Relaxed structures: Pb3ZrSn2O9

In Pb3ZrSn2O9, every Pb atom was replaced by Sr or Ba. Each began in the structure of Pb3ZrSn2O9, and the atoms and the lattice relaxed within its symmetry.

Pb3ZrSn2O9 (Pmm2), unstable to distortion according to a learned potential, relaxed in PBEsol (our DFT code):
{"group": "Pmm2", "cell": {"a": 4.096, "b": 12.24, "c": 4.174}, "sites": [["O", "1b", 0, 0.5, 0.4869], ["O", "1c", 0.5, 0, 0.4846], ["O", "1d", 0.5, 0.5, 0.0327], ["O", "2g", 0, 0.1653, 0.4886], ["O", "2h", 0.5, 0.1672, 0.0344], ["O", "2h", 0.5, 0.3307, 0.4997], ["Pb", "1a", 0, 0, 0.116], ["Pb", "2g", 0, 0.3306, 0.1208], ["Sn", "2h", 0.5, 0.1657, 0.5519], ["Zr", "1d", 0.5, 0.5, 0.5594]]}

Pb3ZrSn2O9 (Pmm2), unstable to distortion according to a learned potential, relaxed in vdW-DF-cx (SIESTA):
{"group": "Pmm2", "cell": {"a": 4.123, "b": 12.333, "c": 4.218}, "sites": [["O", "1b", 0, 0.5, 0.4944], ["O", "1c", 0.5, 0, 0.4753], ["O", "1d", 0.5, 0.5, 0.0361], ["O", "2g", 0, 0.1648, 0.4816], ["O", "2h", 0.5, 0.1703, 0.0388], ["O", "2h", 0.5, 0.3322, 0.5031], ["Pb", "1a", 0, 0, 0.1122], ["Pb", "2g", 0, 0.3317, 0.1131], ["Sn", "2h", 0.5, 0.1665, 0.558], ["Zr", "1d", 0.5, 0.5, 0.5632]]}

Ba3ZrSn2O9 (P4/mmm), relaxed in vdW-DF-cx (SIESTA):
{"group": "P4/mmm", "cell": {"a": 4.183, "c": 12.483}, "sites": [["Ba", "1a", 0, 0, 0], ["Ba", "2g", 0, 0, 0.3312], ["O", "1c", 0.5, 0.5, 0], ["O", "2e", 0, 0.5, 0.5], ["O", "2h", 0.5, 0.5, 0.3328], ["O", "4i", 0, 0.5, 0.1671], ["Sn", "2h", 0.5, 0.5, 0.1666], ["Zr", "1d", 0.5, 0.5, 0.5]]}

Ba3ZrSn2O9 (Pmmm), held on the lattice of Pb3ZrSn2O9, relaxed in PBEsol (our DFT code):
{"group": "Pmmm", "cell": {"a": 4.096, "b": 4.174, "c": 12.24}, "sites": [["Ba", "1e", 0, 0.5, 0], ["Ba", "2r", 0, 0.5, 0.3309], ["O", "1b", 0.5, 0, 0], ["O", "1c", 0, 0, 0.5], ["O", "1h", 0.5, 0.5, 0.5], ["O", "2q", 0, 0, 0.1663], ["O", "2s", 0.5, 0, 0.3313], ["O", "2t", 0.5, 0.5, 0.1663], ["Sn", "2s", 0.5, 0, 0.1658], ["Zr", "1d", 0.5, 0, 0.5]]}

Ba3ZrSn2O9 (Pmmm), held on the lattice of Pb3ZrSn2O9, relaxed in r2SCAN (our DFT code):
{"group": "Pmmm", "cell": {"a": 4.108, "b": 4.172, "c": 12.277}, "sites": [["Ba", "1e", 0, 0.5, 0], ["Ba", "2r", 0, 0.5, 0.3304], ["O", "1b", 0.5, 0, 0], ["O", "1c", 0, 0, 0.5], ["O", "1h", 0.5, 0.5, 0.5], ["O", "2q", 0, 0, 0.1657], ["O", "2s", 0.5, 0, 0.3304], ["O", "2t", 0.5, 0.5, 0.1658], ["Sn", "2s", 0.5, 0, 0.1654], ["Zr", "1d", 0.5, 0, 0.5]]}

Ba3ZrSn2O9 (Pmmm), held on the lattice of Pb3ZrSn2O9, relaxed in vdW-DF-cx (SIESTA):
{"group": "Pmmm", "cell": {"a": 4.124, "b": 4.217, "c": 12.333}, "sites": [["Ba", "1e", 0, 0.5, 0], ["Ba", "2r", 0, 0.5, 0.3313], ["O", "1b", 0.5, 0, 0], ["O", "1c", 0, 0, 0.5], ["O", "1h", 0.5, 0.5, 0.5], ["O", "2q", 0, 0, 0.167], ["O", "2s", 0.5, 0, 0.3327], ["O", "2t", 0.5, 0.5, 0.1669], ["Sn", "2s", 0.5, 0, 0.1665], ["Zr", "1d", 0.5, 0, 0.5]]}
